Relaxed structures: Ga4AlSb5

In Ga4AlSb5, one Sb atom in 15 (site 3 of 5) was replaced by Ge or Se. All runs used one cell of 30 atoms, in which the atoms and the lattice relaxed.

Ge substituting for Sb (site 3 of 5) in Ga4AlSb5 (Cm), 1 in 15, relaxed in PBEsol (VASP):
30
Lattice="6.4665 -3.7334 -0.0306 6.4685 3.7369 -0.0153 -2.218 1.2806 17.5436" pbc="T T T"
Ga 0.003 -0.001 0.016
Ga 4.314 -0.001 0.001
Ga 8.628 -0.001 -0.022
Sb 4.299 0.006 2.642
Sb 8.616 0.007 2.621
Sb -0.011 0.009 2.657
Ga 6.464 -1.235 3.518
Ga 4.312 2.492 3.535
Ga 8.615 2.491 3.518
Sb 6.445 -1.203 6.153
Sb 4.312 2.492 6.171
Sb 8.578 2.492 6.153
Ga 4.295 -2.478 7.02
Ga 2.139 1.254 7.035
Ga 6.453 1.255 7.172
Ge 6.426 1.271 9.62
Sb 4.271 -2.464 9.652
Sb 2.115 1.268 9.667
Ga 4.411 0.098 10.397
Ga 8.458 0.098 10.379
Ga 6.434 3.602 10.397
Sb 8.566 0.035 13.05
Sb 4.256 0.035 13.065
Sb 6.412 3.768 13.065
Al 6.416 -1.212 13.959
Al 4.263 2.52 13.977
Al 8.571 2.521 13.959
Sb 2.093 -1.206 16.649
Sb 6.403 -1.209 16.634
Sb 4.245 2.53 16.653

Se substituting for Sb (site 3 of 5) in Ga4AlSb5 (Cm), 1 in 15, relaxed in PBEsol (VASP):
30
Lattice="6.534 -3.7724 0.0033 6.528 3.7621 0.0016 -2.1713 1.2536 17.5067" pbc="T T T"
Ga 6.534 -3.766 0.034
Ga 4.348 -0.007 0.033
Ga 8.712 -0.009 0.008
Sb 0.003 0.011 2.673
Sb 4.346 -0.012 2.675
Sb 8.721 -0.014 2.657
Ga 6.536 -1.238 3.5
Ga 4.369 2.498 3.499
Ga 8.688 2.49 3.5
Sb 6.538 -1.25 6.159
Sb 4.364 2.501 6.16
Sb 8.699 2.494 6.159
Ga 4.361 -2.514 6.954
Ga 2.178 1.25 6.952
Ga 6.528 1.252 7.052
Sb 4.364 -2.516 9.587
Sb 2.181 1.248 9.585
Se 6.524 1.254 9.654
Ga 4.374 0.011 10.463
Ga 8.686 0.006 10.459
Ga 6.526 3.738 10.463
Sb 4.382 0.006 13.107
Sb 8.699 -0.002 13.106
Sb 6.534 3.733 13.107
Al 2.198 -1.255 13.994
Al 6.54 -1.279 13.996
Al 4.344 2.513 14.01
Sb 2.194 -1.259 16.66
Sb 6.541 -1.274 16.661
Sb 4.351 2.509 16.678
